Relaxed structures: SrZnOTe

In SrZnOTe, one Zn atom in 8 was replaced by Cd or In. All runs used one cell of 32 atoms, in which the atoms and the lattice relaxed.

SrZnOTe (P21), relaxed in HSE06:
{"group": "P2_1", "cell": {"a": 4.265, "b": 6.42, "c": 7.291, "beta": 107.0}, "sites": [["O", "2a", 0.4426, 0.4372, 0.8852], ["Sr", "2a", 0.1395, 0.0005, 0.279], ["Te", "2a", 0.1587, 0.5034, 0.3177], ["Zn", "2a", 0.4479, 0.1276, 0.8958]]}

SrZnOTe (P21), relaxed in PBEsol:
{"group": "P2_1", "cell": {"a": 4.234, "b": 6.375, "c": 7.16, "beta": 107.19}, "sites": [["O", "2a", 0.4428, 0.4363, 0.8858], ["Sr", "2a", 0.1378, 0.002, 0.2756], ["Te", "2a", 0.1606, 0.5042, 0.3216], ["Zn", "2a", 0.4455, 0.1262, 0.8909]]}

SrZnOTe (P21), relaxed in r2SCAN:
{"group": "P2_1", "cell": {"a": 4.287, "b": 6.431, "c": 7.212, "beta": 107.29}, "sites": [["O", "2a", 0.4424, 0.4362, 0.8848], ["Sr", "2a", 0.1391, 0.0006, 0.2781], ["Te", "2a", 0.1573, 0.5033, 0.3149], ["Zn", "2a", 0.4481, 0.1286, 0.8961]]}

SrZnOTe (P21), relaxed in r2SCAN+D4:
{"group": "P2_1", "cell": {"a": 4.277, "b": 6.415, "c": 7.167, "beta": 107.36}, "sites": [["O", "2a", 0.4419, 0.4365, 0.8839], ["Sr", "2a", 0.1397, 0.0005, 0.2793], ["Te", "2a", 0.1574, 0.5027, 0.3151], ["Zn", "2a", 0.4481, 0.1291, 0.8961]]}

Cd substituting for Zn in SrZnOTe (P21), 1 in 8, relaxed in HSE06:
32
Lattice="-6.4118 -7.02 0.0285 -2.1372 7.0463 -6.4811 2.1357 -6.9922 -6.4221" pbc="T T T"
O -4.293 -6.042 -10.172
O -2.106 0.856 -10.087
Sr -2.151 -5 -9.687
Sr -6.411 -4.937 -9.695
Te -0.109 -2.261 -9.662
Te -4.273 -2.143 -9.639
Cd -4.288 -7.762 -8.845
Zn -2.137 -0.648 -8.832
O -6.41 -0.765 -6.854
O 0.012 -7.8 -6.821
O -2.141 -0.78 -6.848
O -4.288 -7.897 -6.63
Te -4.235 2.264 -6.468
Sr -2.126 5.096 -6.473
Te -4.309 -11.775 -6.422
Sr -2.118 -8.979 -6.391
Te -6.388 -4.805 -6.427
Te -2.166 -4.833 -6.421
Sr -0.029 -1.982 -6.416
Sr -4.281 -1.923 -6.444
Zn -6.415 0.825 -5.717
Zn 0.001 -6.271 -5.6
Zn -2.125 0.75 -5.629
Zn -4.285 -6.32 -5.52
O -2.143 0.82 -3.637
O -4.285 -6.177 -3.55
Sr -2.121 -5.067 -3.21
Sr -6.422 -5.031 -3.219
Te -4.171 -2.275 -3.208
Te 0.001 -2.2 -3.185
Zn -4.281 -7.725 -2.359
Zn -2.119 -0.684 -2.382

Cd substituting for Zn in SrZnOTe (P21), 1 in 8, relaxed in PBEsol:
32
Lattice="-6.3684 -6.8846 0.0273 -2.1229 6.9095 -6.4351 2.1214 -6.8585 -6.3785" pbc="T T T"
O -4.269 -5.928 -10.109
O -2.087 0.84 -10.021
Sr -6.367 -4.856 -9.623
Sr -2.14 -4.933 -9.613
Te -0.122 -2.244 -9.593
Te -4.242 -2.121 -9.571
Cd -4.261 -7.649 -8.788
Zn -2.123 -0.661 -8.774
O 0.013 -7.65 -6.776
O -6.365 -0.752 -6.813
O -2.127 -0.765 -6.803
O -4.26 -7.75 -6.579
Te -4.279 -11.529 -6.378
Te -6.344 -4.692 -6.381
Te -2.153 -4.723 -6.374
Sr -4.253 -1.869 -6.394
Sr -0.034 -1.932 -6.367
Te -4.204 2.24 -6.418
Sr -2.108 5.017 -6.419
Sr -2.1 -8.792 -6.344
Zn -6.371 0.838 -5.688
Zn 0.002 -6.121 -5.568
Zn -2.109 0.765 -5.594
Zn -4.258 -6.167 -5.488
O -2.126 0.808 -3.614
O -4.258 -6.055 -3.526
Sr -2.105 -4.995 -3.18
Sr -6.379 -4.944 -3.193
Te -4.131 -2.253 -3.185
Te -0.002 -2.178 -3.16
Zn -4.254 -7.607 -2.354
Zn -2.1 -0.693 -2.368

Cd substituting for Zn in SrZnOTe (P21), 1 in 8, relaxed in r2SCAN:
32
Lattice="-6.4473 -6.9294 0.0307 -2.1492 6.9574 -6.4958 2.1477 -6.9001 -6.4324" pbc="T T T"
O -4.317 -5.944 -10.201
O -2.117 0.855 -10.114
Sr -6.449 -4.863 -9.719
Sr -2.16 -4.93 -9.71
Te -0.107 -2.203 -9.684
Te -4.297 -2.086 -9.661
Cd -4.312 -7.634 -8.83
Zn -2.149 -0.63 -8.841
O -6.444 -0.761 -6.873
O -2.153 -0.777 -6.868
O 0.011 -7.706 -6.838
O -4.312 -7.812 -6.622
Sr -4.305 -1.897 -6.459
Te -4.257 2.211 -6.486
Sr -2.136 5.036 -6.49
Te -4.333 -11.651 -6.438
Sr -2.126 -8.869 -6.403
Te -6.422 -4.77 -6.445
Te -2.181 -4.798 -6.438
Sr -0.034 -1.964 -6.431
Zn -6.449 0.811 -5.722
Zn 0 -6.198 -5.601
Zn -2.136 0.734 -5.632
Zn -4.31 -6.246 -5.509
O -2.155 0.817 -3.651
O -4.309 -6.084 -3.553
Sr -6.46 -4.962 -3.229
Sr -2.131 -5 -3.218
Te -4.197 -2.219 -3.218
Te 0.002 -2.145 -3.195
Zn -4.304 -7.617 -2.352
Zn -2.132 -0.667 -2.378

In substituting for Zn in SrZnOTe (P21), 1 in 8, spin-polarized, relaxed in HSE06:
32
Lattice="-6.3874 -7.0428 0.048 -2.1353 7.0921 -6.534 2.1325 -7.002 -6.4343" pbc="T T T"
O -4.274 -5.981 -10.327
O -2.1 0.881 -10.145
Sr -6.402 -4.891 -9.763
Sr -2.128 -4.946 -9.748
Te -0.044 -2.202 -9.696
Te -4.238 -2.124 -9.677
Zn -2.115 -0.612 -8.867
In -4.254 -7.526 -8.736
O -6.378 -0.75 -6.918
O -2.136 -0.778 -6.882
O 0 -7.828 -6.835
Te -4.321 -11.826 -6.455
O -4.275 -8.008 -6.495
Te -6.351 -4.83 -6.452
Sr -4.272 -1.927 -6.473
Te -4.182 2.301 -6.533
Sr -2.117 5.146 -6.526
Sr -2.089 -9.069 -6.379
Te -2.173 -4.858 -6.44
Sr -0.06 -2.038 -6.424
Zn -6.386 0.874 -5.839
Zn -2.108 0.752 -5.661
Zn -0.015 -6.302 -5.61
Zn -4.271 -6.372 -5.486
O -2.15 0.824 -3.663
O -4.265 -6.187 -3.527
Sr -2.107 -5.065 -3.219
Sr -6.404 -5.041 -3.234
Te -4.211 -2.266 -3.211
Te -0.016 -2.194 -3.191
Zn -4.257 -7.753 -2.365
Zn -2.142 -0.672 -2.386

In substituting for Zn in SrZnOTe (P21), 1 in 8, spin-polarized, relaxed in PBEsol:
32
Lattice="-6.3442 -6.9136 0.0493 -2.1226 6.9652 -6.4901 2.12 -6.8738 -6.3881" pbc="T T T"
O -4.246 -5.845 -10.244
O -2.078 0.873 -10.08
Sr -2.11 -4.852 -9.679
Sr -6.362 -4.792 -9.697
Te -0.046 -2.168 -9.631
Te -4.21 -2.082 -9.612
Zn -2.097 -0.615 -8.809
In -4.208 -7.403 -8.666
O -6.332 -0.735 -6.864
O -0.003 -7.693 -6.789
O -2.122 -0.77 -6.837
Te -4.146 2.274 -6.488
Sr -2.104 5.075 -6.477
Te -4.293 -11.603 -6.415
O -4.252 -7.875 -6.432
Te -2.172 -4.775 -6.4
Te -6.303 -4.739 -6.417
Sr -0.071 -2.003 -6.375
Sr -4.244 -1.88 -6.425
Sr -2.072 -8.902 -6.333
Zn -6.34 0.891 -5.797
Zn -0.016 -6.167 -5.575
Zn -2.093 0.759 -5.625
Zn -4.25 -6.238 -5.438
O -2.139 0.818 -3.641
O -4.241 -6.064 -3.492
Sr -6.366 -4.953 -3.214
Sr -2.089 -4.996 -3.191
Te -4.162 -2.254 -3.196
Te -0.019 -2.161 -3.168
Zn -2.129 -0.674 -2.373
Zn -4.231 -7.632 -2.344

In substituting for Zn in SrZnOTe (P21), 1 in 8, spin-polarized, relaxed in r2SCAN:
32
Lattice="-6.4199 -6.9581 0.049 -2.1471 7.0085 -6.5471 2.1441 -6.9177 -6.4452" pbc="T T T"
O -4.296 -5.899 -10.366
O -2.108 0.875 -10.17
Sr -2.142 -4.886 -9.767
Sr -6.432 -4.831 -9.784
Te -0.041 -2.151 -9.713
Te -4.26 -2.073 -9.697
Zn -2.125 -0.598 -8.875
In -4.27 -7.415 -8.732
O -0.005 -7.74 -6.854
O -2.146 -0.772 -6.901
O -6.407 -0.746 -6.941
Te -4.344 -11.711 -6.471
O -4.298 -7.926 -6.493
Te -6.386 -4.789 -6.465
Sr -4.294 -1.899 -6.484
Te -4.2 2.256 -6.547
Sr -2.128 5.098 -6.538
Sr -2.099 -8.965 -6.39
Te -2.184 -4.817 -6.45
Sr -0.065 -2.017 -6.435
Zn -6.416 0.865 -5.853
Zn -2.119 0.739 -5.664
Zn -0.017 -6.232 -5.612
Zn -4.294 -6.3 -5.481
O -2.166 0.817 -3.676
O -4.286 -6.104 -3.533
Sr -6.44 -4.985 -3.242
Sr -2.115 -5.009 -3.224
Te -4.232 -2.224 -3.218
Te -0.015 -2.144 -3.199
Zn -4.278 -7.657 -2.363
Zn -2.155 -0.66 -2.384
